Relaxed structures: Mg3Pb3P2TeO14

In Mg3Pb3P2TeO14, one P atom in 4 was replaced by Si, As or Sb. All runs used one cell of 46 atoms, in which the atoms and the lattice relaxed.

Mg3Pb3P2TeO14 (P321), relaxed in r2SCAN:
{"group": "P321", "cell": {"a": 8.424, "c": 5.218}, "sites": [["Mg", "3f", 0, 0.2506, 0.5], ["O", "2d", "1/3", "2/3", 0.7457], ["O", "6g", 0.0877, 0.8748, 0.7853], ["O", "6g", 0.1954, 0.4756, 0.3425], ["P", "2d", "1/3", "2/3", 0.4528], ["Pb", "3e", 0, 0.5973, 0], ["Te", "1a", 0, 0, 0]]}

Mg3Pb3P2TeO14 (P321), relaxed in PBEsol:
{"group": "P321", "cell": {"a": 8.41, "c": 5.222}, "sites": [["Mg", "3f", 0, 0.2498, 0.5], ["O", "2d", "1/3", "2/3", 0.7424], ["O", "6g", 0.0854, 0.8717, 0.7833], ["O", "6g", 0.192, 0.4755, 0.3359], ["P", "2d", "1/3", "2/3", 0.4481], ["Pb", "3e", 0, 0.5955, 0], ["Te", "1a", 0, 0, 0]]}

Si substituting for P in Mg3Pb3P2TeO14 (P321), 1 in 4, spin-polarized, relaxed in r2SCAN:
{"group": "P3", "cell": {"a": 8.418, "c": 10.424}, "sites": [["Mg", "3d", 0.0051, 0.7505, 0.7466], ["Mg", "3d", 0.0066, 0.7533, 0.2479], ["O", "1b", "1/3", "2/3", 0.1132], ["O", "1b", "1/3", "2/3", 0.624], ["O", "1c", "2/3", "1/3", 0.381], ["O", "1c", "2/3", "1/3", 0.8867], ["O", "3d", 0.079, 0.2112, 0.1061], ["O", "3d", 0.0793, 0.212, 0.6068], ["O", "3d", 0.2112, 0.7497, 0.3308], ["O", "3d", 0.2139, 0.0937, 0.3915], ["O", "3d", 0.2143, 0.743, 0.8264], ["O", "3d", 0.2151, 0.0947, 0.891], ["O", "3d", 0.4937, 0.3314, 0.1814], ["O", "3d", 0.5001, 0.3442, 0.688], ["P", "1b", "1/3", "2/3", 0.7707], ["P", "1c", "2/3", "1/3", 0.2334], ["P", "1c", "2/3", "1/3", 0.7383], ["Pb", "3d", 0.0113, 0.4126, 0.9952], ["Pb", "3d", 0.0143, 0.4114, 0.4844], ["Si", "1b", "1/3", "2/3", 0.2699], ["Te", "1a", 0, 0, 0.4981], ["Te", "1a", 0, 0, 0.9962]]}

Si substituting for P in Mg3Pb3P2TeO14 (P321), 1 in 4, spin-polarized, relaxed in PBEsol:
{"group": "P3", "cell": {"a": 8.384, "c": 10.426}, "sites": [["Mg", "3d", 0.0018, 0.7508, 0.7447], ["Mg", "3d", 0.0044, 0.7537, 0.2467], ["O", "1b", "1/3", "2/3", 0.1147], ["O", "1b", "1/3", "2/3", 0.6226], ["O", "1c", "2/3", "1/3", 0.38], ["O", "1c", "2/3", "1/3", 0.8832], ["O", "3d", 0.07, 0.2103, 0.1103], ["O", "3d", 0.0701, 0.2107, 0.6104], ["O", "3d", 0.2022, 0.7402, 0.3354], ["O", "3d", 0.2101, 0.7398, 0.8266], ["O", "3d", 0.2155, 0.093, 0.3917], ["O", "3d", 0.2175, 0.097, 0.8928], ["O", "3d", 0.4969, 0.3405, 0.179], ["O", "3d", 0.5019, 0.35, 0.6828], ["P", "1b", "1/3", "2/3", 0.7704], ["P", "1c", "2/3", "1/3", 0.2315], ["P", "1c", "2/3", "1/3", 0.7343], ["Pb", "3d", 0.0121, 0.4162, 0.9939], ["Pb", "3d", 0.0153, 0.4157, 0.4838], ["Si", "1b", "1/3", "2/3", 0.272], ["Te", "1a", 0, 0, 0.4988], ["Te", "1a", 0, 0, 0.9979]]}

As substituting for P in Mg3Pb3P2TeO14 (P321), 1 in 4, relaxed in r2SCAN:
{"group": "P3", "cell": {"a": 8.45, "c": 10.47}, "sites": [["As", "1b", "1/3", "2/3", 0.2653], ["Mg", "3d", 0.25, 0.2492, 0.7531], ["Mg", "3d", 0.255, 0.2402, 0.2502], ["O", "1b", "1/3", "2/3", 0.1048], ["O", "1b", "1/3", "2/3", 0.6251], ["O", "1c", "2/3", "1/3", 0.3718], ["O", "1c", "2/3", "1/3", 0.8775], ["O", "3d", 0.0924, 0.2134, 0.1092], ["O", "3d", 0.0953, 0.2133, 0.6069], ["O", "3d", 0.1463, 0.6641, 0.3257], ["O", "3d", 0.1928, 0.7158, 0.8259], ["O", "3d", 0.2103, 0.075, 0.3922], ["O", "3d", 0.2114, 0.0842, 0.8944], ["O", "3d", 0.471, 0.2516, 0.1706], ["O", "3d", 0.4747, 0.2743, 0.6765], ["P", "1b", "1/3", "2/3", 0.7714], ["P", "1c", "2/3", "1/3", 0.2256], ["P", "1c", "2/3", "1/3", 0.732], ["Pb", "3d", 0.0013, 0.4033, 0.0016], ["Pb", "3d", 0.407, 0.0052, 0.508], ["Te", "1a", 0, 0, 0.0023], ["Te", "1a", 0, 0, 0.5007]]}

As substituting for P in Mg3Pb3P2TeO14 (P321), 1 in 4, relaxed in PBEsol:
{"group": "P3", "cell": {"a": 8.435, "c": 10.478}, "sites": [["As", "1b", "1/3", "2/3", 0.2665], ["Mg", "3d", 0.2487, 0.2482, 0.7537], ["Mg", "3d", 0.2543, 0.2399, 0.2508], ["O", "1b", "1/3", "2/3", 0.1049], ["O", "1b", "1/3", "2/3", 0.6266], ["O", "1c", "2/3", "1/3", 0.3712], ["O", "1c", "2/3", "1/3", 0.8767], ["O", "3d", 0.0925, 0.2148, 0.1093], ["O", "3d", 0.0944, 0.2146, 0.6072], ["O", "3d", 0.1411, 0.6564, 0.3272], ["O", "3d", 0.1884, 0.7107, 0.8292], ["O", "3d", 0.2102, 0.0705, 0.3905], ["O", "3d", 0.2114, 0.0794, 0.8926], ["O", "3d", 0.47, 0.2519, 0.1684], ["O", "3d", 0.4742, 0.2763, 0.674], ["P", "1b", "1/3", "2/3", 0.7738], ["P", "1c", "2/3", "1/3", 0.2242], ["P", "1c", "2/3", "1/3", 0.7305], ["Pb", "3d", 0.002, 0.4053, 0.0024], ["Pb", "3d", 0.4096, 0.0066, 0.5088], ["Te", "1a", 0, 0, 0.0019], ["Te", "1a", 0, 0, 0.5005]]}

Sb substituting for P in Mg3Pb3P2TeO14 (P321), 1 in 4, relaxed in r2SCAN:
{"group": "P3", "cell": {"a": 8.485, "c": 10.506}, "sites": [["Mg", "3d", 0.2494, 0.2487, 0.7536], ["Mg", "3d", 0.2571, 0.2306, 0.2496], ["O", "1b", "1/3", "2/3", 0.0826], ["O", "1b", "1/3", "2/3", 0.621], ["O", "1c", "2/3", "1/3", 0.3706], ["O", "1c", "2/3", "1/3", 0.8806], ["O", "3d", 0.0923, 0.2129, 0.1111], ["O", "3d", 0.0969, 0.2123, 0.6073], ["O", "3d", 0.1178, 0.6436, 0.3266], ["O", "3d", 0.1949, 0.7178, 0.8211], ["O", "3d", 0.208, 0.0679, 0.3926], ["O", "3d", 0.2105, 0.0858, 0.8961], ["O", "3d", 0.4709, 0.2403, 0.1699], ["O", "3d", 0.4753, 0.2741, 0.6806], ["P", "1b", "1/3", "2/3", 0.7671], ["P", "1c", "2/3", "1/3", 0.2248], ["P", "1c", "2/3", "1/3", 0.7355], ["Pb", "3d", 0.001, 0.4027, 0.9978], ["Pb", "3d", 0.4089, 0.0097, 0.511], ["Sb", "1b", "1/3", "2/3", 0.2604], ["Te", "1a", 0, 0, 0.0042], ["Te", "1a", 0, 0, 0.5014]]}

Sb substituting for P in Mg3Pb3P2TeO14 (P321), 1 in 4, relaxed in PBEsol:
{"group": "P3", "cell": {"a": 8.471, "c": 10.514}, "sites": [["Mg", "3d", 0.2483, 0.2476, 0.7538], ["Mg", "3d", 0.2561, 0.2302, 0.2499], ["O", "1b", "1/3", "2/3", 0.0832], ["O", "1b", "1/3", "2/3", 0.6228], ["O", "1c", "2/3", "1/3", 0.3703], ["O", "1c", "2/3", "1/3", 0.8791], ["O", "3d", 0.0922, 0.2141, 0.1111], ["O", "3d", 0.0945, 0.2133, 0.6081], ["O", "3d", 0.1153, 0.6404, 0.3288], ["O", "3d", 0.1912, 0.7138, 0.8245], ["O", "3d", 0.208, 0.0645, 0.3914], ["O", "3d", 0.2107, 0.0816, 0.8944], ["O", "3d", 0.4699, 0.2405, 0.1681], ["O", "3d", 0.4749, 0.2764, 0.6774], ["P", "1b", "1/3", "2/3", 0.7695], ["P", "1c", "2/3", "1/3", 0.2237], ["P", "1c", "2/3", "1/3", 0.7334], ["Pb", "3d", 0.0023, 0.4046, 0.9985], ["Pb", "3d", 0.4111, 0.0109, 0.5111], ["Sb", "1b", "1/3", "2/3", 0.262], ["Te", "1a", 0, 0, 0.0036], ["Te", "1a", 0, 0, 0.5014]]}
